Relaxed structures: RbLi2Sb

In RbLi2Sb, every Sb atom was replaced by P, As or Bi. Each began in the structure of RbLi2Sb, and the atoms and the lattice relaxed within its symmetry.

RbLi2Sb (R-3m), relaxed in PBEsol+D3(BJ) (GPAW):
{"group": "R-3m", "cell": {"a": 4.678, "c": 17.043}, "sites": [["Li", "6c", 0, 0, 0.1905], ["Rb", "3a", 0, 0, 0], ["Sb", "3b", 0, 0, 0.5]]}

RbLi2Sb (R-3m), relaxed in r2SCAN (VASP):
{"group": "R-3m", "cell": {"a": 4.785, "c": 18.223}, "sites": [["Li", "6c", 0, 0, 0.1852], ["Rb", "3a", 0, 0, 0], ["Sb", "3b", 0, 0, 0.5]]}

RbLi2Sb (R-3m), relaxed in WC (SIESTA):
{"group": "R-3m", "cell": {"a": 4.784, "c": 17.826}, "sites": [["Li", "6c", 0, 0, 0.188], ["Rb", "3a", 0, 0, 0], ["Sb", "3b", 0, 0, 0.5]]}

RbLi2P (R-3m), relaxed in PBEsol+D3(BJ) (GPAW):
{"group": "R-3m", "cell": {"a": 4.26, "c": 16.605}, "sites": [["Li", "6c", 0, 0, 0.1865], ["P", "3b", 0, 0, 0.5], ["Rb", "3a", 0, 0, 0]]}

RbLi2P (R-3m), relaxed in r2SCAN (VASP):
{"group": "R-3m", "cell": {"a": 4.327, "c": 17.493}, "sites": [["Li", "6c", 0, 0, 0.1824], ["P", "3b", 0, 0, 0.5], ["Rb", "3a", 0, 0, 0]]}

RbLi2P (R-3m), relaxed in WC (SIESTA):
{"group": "R-3m", "cell": {"a": 4.357, "c": 17.118}, "sites": [["Li", "6c", 0, 0, 0.1859], ["P", "3b", 0, 0, 0.5], ["Rb", "3a", 0, 0, 0]]}

RbLi2As (R-3m), relaxed in PBEsol+D3(BJ) (GPAW):
{"group": "R-3m", "cell": {"a": 4.381, "c": 16.787}, "sites": [["As", "3b", 0, 0, 0.5], ["Li", "6c", 0, 0, 0.1876], ["Rb", "3a", 0, 0, 0]]}

RbLi2As (R-3m), relaxed in WC (SIESTA):
{"group": "R-3m", "cell": {"a": 4.478, "c": 17.393}, "sites": [["As", "3b", 0, 0, 0.5], ["Li", "6c", 0, 0, 0.1864], ["Rb", "3a", 0, 0, 0]]}

RbLi2Bi (R-3m), relaxed in PBEsol+D3(BJ) (GPAW):
{"group": "R-3m", "cell": {"a": 4.779, "c": 17.178}, "sites": [["Bi", "3b", 0, 0, 0.5], ["Li", "6c", 0, 0, 0.192], ["Rb", "3a", 0, 0, 0]]}

RbLi2Bi (R-3m), relaxed in r2SCAN (VASP):
{"group": "R-3m", "cell": {"a": 4.879, "c": 18.446}, "sites": [["Bi", "3b", 0, 0, 0.5], ["Li", "6c", 0, 0, 0.1862], ["Rb", "3a", 0, 0, 0]]}

RbLi2Bi (R-3m), relaxed in WC (SIESTA):
{"group": "R-3m", "cell": {"a": 4.889, "c": 18.072}, "sites": [["Bi", "3b", 0, 0, 0.5], ["Li", "6c", 0, 0, 0.1891], ["Rb", "3a", 0, 0, 0]]}

RbLi2As (R-3m), held on the lattice of RbLi2Sb, relaxed in PBEsol (VASP):
{"group": "R-3m", "cell": {"a": 4.753, "c": 17.929}, "sites": [["As", "3b", 0, 0, 0.5], ["Li", "6c", 0, 0, 0.1834], ["Rb", "3a", 0, 0, 0]]}

RbLi2As (R-3m), held on the lattice of RbLi2Sb, relaxed in PBEsol+D3(BJ) (GPAW):
{"group": "R-3m", "cell": {"a": 4.678, "c": 17.021}, "sites": [["As", "3b", 0, 0, 0.5], ["Li", "6c", 0, 0, 0.1868], ["Rb", "3a", 0, 0, 0]]}

RbLi2As (R-3m), held on the lattice of RbLi2Sb, relaxed in r2SCAN (VASP):
{"group": "R-3m", "cell": {"a": 4.784, "c": 18.222}, "sites": [["As", "3b", 0, 0, 0.5], ["Li", "6c", 0, 0, 0.1806], ["Rb", "3a", 0, 0, 0]]}

RbLi2As (R-3m), held on the lattice of RbLi2Sb, relaxed in WC (SIESTA):
{"group": "R-3m", "cell": {"a": 4.784, "c": 17.816}, "sites": [["As", "3b", 0, 0, 0.5], ["Li", "6c", 0, 0, 0.1849], ["Rb", "3a", 0, 0, 0]]}
